Relaxed structures: GeSiBi2Cl2

In GeSiBi2Cl2, every Bi atom was replaced by P or Sb. Each began in the structure of GeSiBi2Cl2, and the atoms and the lattice relaxed within its symmetry.

GeSiBi2Cl2 (Pmm2), unstable to distortion according to a learned potential, relaxed in r2SCAN+D3(BJ) (VASP):
{"group": "Pmm2", "cell": {"a": 3.975, "b": 4.077, "c": 11.312}, "sites": [["Bi", "1c", 0.5, 0, 0.1504], ["Bi", "1c", 0.5, 0, 0.6318], ["Cl", "1b", 0, 0.5, 0.3771], ["Cl", "1b", 0, 0.5, 0.8685], ["Ge", "1d", 0.5, 0.5, 0.9937], ["Si", "1a", 0, 0, 0.4785]]}

GeSiBi2Cl2 (Pmm2), unstable to distortion according to a learned potential, relaxed in PBE+D3(BJ) (GPAW):
{"group": "Pmm2", "cell": {"a": 3.944, "b": 4.07, "c": 11.302}, "sites": [["Bi", "1c", 0.5, 0, 0.1559], ["Bi", "1c", 0.5, 0, 0.6344], ["Cl", "1b", 0, 0.5, 0.3753], ["Cl", "1b", 0, 0.5, 0.8614], ["Ge", "1d", 0.5, 0.5, 0.9949], ["Si", "1a", 0, 0, 0.4781]]}

GeSiSb2Cl2 (Pmm2), unstable to distortion according to a learned potential, relaxed in PBE+D3(BJ) (GPAW):
{"group": "Pmm2", "cell": {"a": 3.845, "b": 3.961, "c": 11.445}, "sites": [["Cl", "1b", 0, 0.5, 0.3763], ["Cl", "1b", 0, 0.5, 0.8624], ["Ge", "1d", 0.5, 0.5, 0.998], ["Sb", "1c", 0.5, 0, 0.149], ["Sb", "1c", 0.5, 0, 0.63], ["Si", "1a", 0, 0, 0.4843]]}

GeSiSb2Cl2 (Pmm2), held on the lattice of GeSiBi2Cl2, relaxed in r2SCAN+D3(BJ) (VASP):
{"group": "Pmm2", "cell": {"a": 3.975, "b": 4.076, "c": 11.315}, "sites": [["Cl", "1b", 0, 0.5, 0.3799], ["Cl", "1b", 0, 0.5, 0.8733], ["Ge", "1d", 0.5, 0.5, 0.9969], ["Sb", "1c", 0.5, 0, 0.1435], ["Sb", "1c", 0.5, 0, 0.6249], ["Si", "1a", 0, 0, 0.4816]]}

GeSiSb2Cl2 (Pmm2), held on the lattice of GeSiBi2Cl2, relaxed in PBE+D3(BJ) (GPAW):
{"group": "Pmm2", "cell": {"a": 3.943, "b": 4.071, "c": 11.306}, "sites": [["Cl", "1b", 0, 0.5, 0.3759], ["Cl", "1b", 0, 0.5, 0.87], ["Ge", "1d", 0.5, 0.5, 0.9994], ["Sb", "1c", 0.5, 0, 0.1491], ["Sb", "1c", 0.5, 0, 0.6256], ["Si", "1a", 0, 0, 0.4799]]}
